Computed properties of NbPtS2Te2 (P2/m)

The starting structure is that of PtS2 (P-3m1), with half of the Pt replaced by Nb and half of the S replaced by Te in one ordered arrangement.

Method
VASP relaxed the cell in rev-vdW-DF2, with PBE PAW potentials (S, Nb_sv, Te, Pt), a 500 eV cutoff, Gaussian smearing of 0.1 eV. A copy was also relaxed with r2SCAN+rVV10 (VASP).

Computing times, on virtual CPUs of a shared Intel Xeon server
Method | k-points | One run
rev-vdW-DF2 (VASP) | 6×12×7 | 3.1 min on 2 CPUs
r2SCAN+rVV10 (VASP) | 6×12×7 | 3.7 min on 6 CPUs
One run is the wall time to compute the 6-atom cell from scratch, at fixed geometry with those k-points, plus any analysis of its bands, orbitals and charges, which differs between methods.

A machine-learned potential finds that this structure, once disturbed, distorts and gains at least 78 meV per atom. The formation energy's elemental references include the S8 molecule. The density of states is a broadened average over interpolated bands, and can be 20% or more from the value at the Fermi level itself.

Structure
The crystal is monoclinic (P2/m). Its primitive cell in POSCAR format:
NbPtS2Te2
1.0
6.836 0 0.8161
0 3.431 0
0.8616 0 5.7676
S Nb Te Pt
2 1 2 1
Direct
0.7796 0 0.7412
0.2204 0 0.2588
0 0.5 0.5
0.3102 0.5 0.7429
0.6898 0.5 0.2571
0 0 0

Properties
Method | Formation energy (eV/atom) | Volume per atom (Å³) | Density of states at E_F (states/eV per atom)
rev-vdW-DF2 | −0.487 | 22.14 | 0.55
r2SCAN+rVV10 | n/a | 24.29 | 0.67

It has no band gap in rev-vdW-DF2.